Hf3Si5C8 (P-4)

Hf3Si5C8 was built from Zr3Si5C8 (P-4; itself made from SiC by substitution) by replacing Zr by Hf.

Method
r2SCAN: meta-GGA DFT (VASP), gave the structure
HSE06@PBE: hybrid DFT (GPAW), at the r2SCAN geometry
LDA: plane-wave DFT (VASP), relaxed for itself
PET-OMAD-S: machine-learned potential, relaxed for itself

Computing times, on virtual CPUs of a shared server
Method | k-points | One run
r2SCAN (VASP) | 7×7×4 | not given
r2SCAN (GPAW) | 7×7×4 | 3.9 min on 8 CPUs
LDA (VASP) | 7×7×4 | not given
rSCAN (VASP) | 7×7×4 | not given
HSE06@PBE (GPAW) | 4×4×2 | 2.8 min on 4 CPUs
PET-OMAD-S | n/a | under 1 s on 1 CPU
One run is the wall time to compute the 16-atom cell from scratch, at fixed geometry with those k-points, plus any analysis of its bands, orbitals and charges, which differs between methods.

The formation energy's elemental references include diamond-cubic C.

Structure
Tetragonal, P-4 (No. 81), with a = 4.651 Å, c = 9.073 Å
C 4h (0.229, 0.278, 0.112), 4h (0.251, 0.209, 0.630)
Si 2g (0, 1/2, 0.243), 1c (1/2, 1/2, 0), 1b (0, 0, 1/2), 1a (0, 0, 0)
Hf 2g (1/2, 0, 0.240), 1d (1/2, 1/2, 1/2)

Hf has 4 C at 2.14 to 2.15 Å; Si has 4 C at 1.90 to 1.96 Å.

Properties
Property | Method and value
Band gap (eV) | r2SCAN gives 0.80, HSE06@PBE gives 1.30, LDA gives 0.39
Formation energy (eV/atom) | r2SCAN gives −0.197, LDA gives −0.047, PET-OMAD-S gives −0.048
Volume per atom (Å³) | r2SCAN gives 12.27, LDA gives 12.01, PET-OMAD-S gives 12.23
Bulk modulus (GPa) | PET-OMAD-S gives 183
Harmonic-mean electron mass (m_e) | r2SCAN gives 0.503, LDA gives 0.470
Harmonic-mean hole mass (m_e) | r2SCAN gives 0.89, LDA gives 0.75

In r2SCAN the gap is direct; the valence edge is mainly C p and Hf d.

Stability
At 0 K, PET-OMAD-S finds no imaginary vibration in a supercell of 64 atoms.